Relaxed structures: Ta2VFe3

Biaxial strain was applied to Ta2VFe3 in the (0001) plane. Positive strain is tensile. Indices refer to the conventional cell of the ordered crystal (R-3m). On the cubic axes of the simpler crystal in which V and Fe aren't told apart, (0001) is of the type {111}. The atoms and the rest of the lattice relaxed, so that the only stress is the imposed one.

Ta2VFe3 (R-3m), spin-polarized, relaxed in LDA (our DFT code) (doubtful):
{"group": "R-3m", "cell": {"a": 4.84, "c": 11.08}, "sites": [["Fe", "9d", 0, 0.5, 0.5], ["Ta", "6c", 0, 0, 0.3733], ["V", "3a", 0, 0, 0]]}

Ta2VFe3 (R-3m), spin-polarized, relaxed in vdW-DF2 (VASP):
{"group": "R-3m", "cell": {"a": 5.019, "c": 11.636}, "sites": [["Fe", "9d", 0, 0.5, 0.5], ["Ta", "6c", 0, 0, 0.3742], ["V", "3a", 0, 0, 0]]}

Ta2VFe3 (R-3m), +1.5% biaxial strain in the (0001) plane, spin-polarized, relaxed in PBEsol (VASP) (doubtful):
{"group": "R-3m", "cell": {"a": 4.94, "c": 11.15}, "sites": [["Fe", "9d", 0, 0.5, 0.5], ["Ta", "6c", 0, 0, 0.3733], ["V", "3a", 0, 0, 0]]}

Ta2VFe3 (R-3m), +1.5% biaxial strain in the (0001) plane, spin-polarized, relaxed in LDA (our DFT code) (doubtful):
{"group": "R-3m", "cell": {"a": 4.913, "c": 10.938}, "sites": [["Fe", "9d", 0, 0.5, 0.5], ["Ta", "6c", 0, 0, 0.3727], ["V", "3a", 0, 0, 0]]}

Ta2VFe3 (R-3m), +1.5% biaxial strain in the (0001) plane, spin-polarized, relaxed in vdW-DF2 (VASP):
{"group": "R-3m", "cell": {"a": 5.094, "c": 11.478}, "sites": [["Fe", "9d", 0, 0.5, 0.5], ["Ta", "6c", 0, 0, 0.3734], ["V", "3a", 0, 0, 0]]}

Ta2VFe3 (R-3m), +1.5% biaxial strain in the (0001) plane, spin-polarized, relaxed in r2SCAN (our DFT code) (doubtful):
{"group": "R-3m", "cell": {"a": 4.977, "c": 11.784}, "sites": [["Fe", "9d", 0, 0.5, 0.5], ["Ta", "6c", 0, 0, 0.3737], ["V", "3a", 0, 0, 0]]}

Ta2VFe3 (R-3m), +4.5% biaxial strain in the (0001) plane, spin-polarized, relaxed in PBEsol (VASP):
{"group": "R-3m", "cell": {"a": 5.086, "c": 10.821}, "sites": [["Fe", "9d", 0, 0.5, 0.5], ["Ta", "6c", 0, 0, 0.3708], ["V", "3a", 0, 0, 0]]}

Ta2VFe3 (R-3m), +4.5% biaxial strain in the (0001) plane, spin-polarized, relaxed in LDA (our DFT code):
{"group": "R-3m", "cell": {"a": 5.058, "c": 10.682}, "sites": [["Fe", "9d", 0, 0.5, 0.5], ["Ta", "6c", 0, 0, 0.371], ["V", "3a", 0, 0, 0]]}

Ta2VFe3 (R-3m), +4.5% biaxial strain in the (0001) plane, spin-polarized, relaxed in r2SCAN (our DFT code) (doubtful):
{"group": "R-3m", "cell": {"a": 5.124, "c": 11.551}, "sites": [["Fe", "9d", 0, 0.5, 0.5], ["Ta", "6c", 0, 0, 0.3736], ["V", "3a", 0, 0, 0]]}

Ta2VFe3 (R-3m), +4.5% biaxial strain in the (0001) plane, other dimensions held, spin-polarized, relaxed in PBEsol (VASP) (doubtful):
{"group": "R-3m", "cell": {"a": 5.086, "c": 11.307}, "sites": [["Fe", "9d", 0, 0.5, 0.5], ["Ta", "6c", 0, 0, 0.3728], ["V", "3a", 0, 0, 0]]}

Ta2VFe3 (R-3m), +4.5% biaxial strain in the (0001) plane, other dimensions held, spin-polarized, relaxed in LDA (our DFT code) (doubtful):
{"group": "R-3m", "cell": {"a": 5.058, "c": 11.078}, "sites": [["Fe", "9d", 0, 0.5, 0.5], ["Ta", "6c", 0, 0, 0.3711], ["V", "3a", 0, 0, 0]]}

Ta2VFe3 (R-3m), +4.5% biaxial strain in the (0001) plane, other dimensions held, spin-polarized, relaxed in r2SCAN (our DFT code) (doubtful):
{"group": "R-3m", "cell": {"a": 5.124, "c": 11.895}, "sites": [["Fe", "9d", 0, 0.5, 0.5], ["Ta", "6c", 0, 0, 0.3737], ["V", "3a", 0, 0, 0]]}
